Computed properties of Al7BSb8 (Imm2)

This crystal was derived from AlSb (P42/mnm) by replacing 12.5% of the Al by B in an ordered pattern.

Method
We optimised the atoms and lattice with plane-wave HSE06 in VASP, keeping the symmetry. For comparison we relaxed it with r2SCAN (VASP) and the machine-learned potential PET-OMat-S.

Computing times, on virtual CPUs of a shared AMD EPYC server
Method | k-points | One run
HSE06 (VASP) | 2×2×2 | 5.4 min on 8 CPUs
r2SCAN (VASP) | 4×4×4 | 4.4 min on 4 CPUs
LAK (VASP) | 4×4×4 | 8.1 min on 2 CPUs
TASK (VASP) | 4×4×4 | 5.4 min on 2 CPUs
HSEsol (VASP) | 2×2×2 | 5.7 min on 6 CPUs
PET-OMat-S | n/a | under 1 s on 1 CPU
One run is the wall time to compute the 16-atom cell from scratch, at fixed geometry with those k-points, plus any analysis of its bands, orbitals and charges, which differs between methods. Semilocal runs correct the energies, forces and stresses of HSE06 (VASP) and HSEsol (VASP) for a coarse k-mesh, and a single run's time leaves them out.

Spin-orbit coupling is left out of the properties listed below, though the crystal holds Sb. The HSE06 k-mesh is coarse, which can put its gap about 0.05 eV off.

Structure
The crystal is orthorhombic (Imm2). Its primitive cell in fractional coordinates:
a, b, c = 8.546, 8.546, 8.546 Å; α, β, γ = 74.52°, 119.77°, 76.32°
B 0 0.1737 0.8263
Al 0.5 0.1724 0.3276
Al 0 0.8304 0.1696
Al 0.5 0.8252 0.6748
Al 0.0756 0.6728 0.7536
Al 0.5737 0.6728 0.2516
Al 0.4263 0.322 0.7536
Al 0.9244 0.322 0.2516
Sb 0.6849 0.8139 0.5012
Sb 0.1706 0.8495 0.9799
Sb 0.3151 0.1836 0.5012
Sb 0.8294 0.1908 0.9799
Sb 0.2487 0.6821 0.5666
Sb 0.7513 0.6821 0.0693
Sb 0.2286 0.3034 0.9252
Sb 0.7714 0.3034 0.468

Properties
Band gap (eV): HSE06 gives 0.80, r2SCAN gives 0.45
Formation energy (eV/atom): HSE06 gives −0.064, r2SCAN gives −0.037, PET-OMat-S gives 0.039
Volume per atom (Å³): HSE06 gives 29.29, r2SCAN gives 29.50, PET-OMat-S gives 30.18
Bulk modulus (GPa): PET-OMat-S gives 47

In HSE06 the gap is direct in this ordered cell; the valence edge is mainly Sb p.

Stability
At 0 K, PET-OMat-S finds no imaginary vibration at the zone centre. Its HSE06 energy of mixing from AlSb and BSb in the P42/mnm structure is +69 meV/atom.